Relaxed structures: Hf2Zr2C3N

A uniaxial stress strained Hf2Zr2C3N along [0001]. Positive strain is tensile. The atoms and the rest of the lattice relaxed, so that the only stress is the imposed one.

Hf2Zr2C3N (R3m), +1% uniaxial strain along [0001], relaxed in PBEsol (Quantum ESPRESSO):
{"group": "R3m", "cell": {"a": 3.259, "c": 32.25}, "sites": [["C", "3a", 0, 0, 0.2517], ["C", "3a", 0, 0, 0.5012], ["C", "3a", 0, 0, 0.7484], ["Hf", "3a", 0, 0, 0.6238], ["Hf", "3a", 0, 0, 0.8749], ["N", "3a", 0, 0, 0.9987], ["Zr", "3a", 0, 0, 0.1256], ["Zr", "3a", 0, 0, 0.3756]]}

Hf2Zr2C3N (R3m), +2% uniaxial strain along [0001], relaxed in PBEsol (Quantum ESPRESSO):
{"group": "R3m", "cell": {"a": 3.252, "c": 32.57}, "sites": [["C", "3a", 0, 0, 0.2515], ["C", "3a", 0, 0, 0.4988], ["C", "3a", 0, 0, 0.7484], ["Hf", "3a", 0, 0, 0.1251], ["Hf", "3a", 0, 0, 0.3762], ["N", "3a", 0, 0, 0.0013], ["Zr", "3a", 0, 0, 0.6243], ["Zr", "3a", 0, 0, 0.8744]]}

Hf2Zr2C3N (R3m), +3% uniaxial strain along [0001], relaxed in PBEsol (Quantum ESPRESSO):
{"group": "R3m", "cell": {"a": 3.246, "c": 32.889}, "sites": [["C", "3a", 0, 0, 0.2515], ["C", "3a", 0, 0, 0.4988], ["C", "3a", 0, 0, 0.7484], ["Hf", "3a", 0, 0, 0.1251], ["Hf", "3a", 0, 0, 0.3763], ["N", "3a", 0, 0, 0.0013], ["Zr", "3a", 0, 0, 0.6243], ["Zr", "3a", 0, 0, 0.8744]]}

Hf2Zr2C3N (R3m), +3% uniaxial strain along [0001], other dimensions held, relaxed in PBEsol (Quantum ESPRESSO):
{"group": "R3m", "cell": {"a": 3.265, "c": 32.889}, "sites": [["C", "3a", 0, 0, 0.2517], ["C", "3a", 0, 0, 0.5013], ["C", "3a", 0, 0, 0.7485], ["Hf", "3a", 0, 0, 0.6237], ["Hf", "3a", 0, 0, 0.8748], ["N", "3a", 0, 0, 0.9987], ["Zr", "3a", 0, 0, 0.1257], ["Zr", "3a", 0, 0, 0.3758]]}
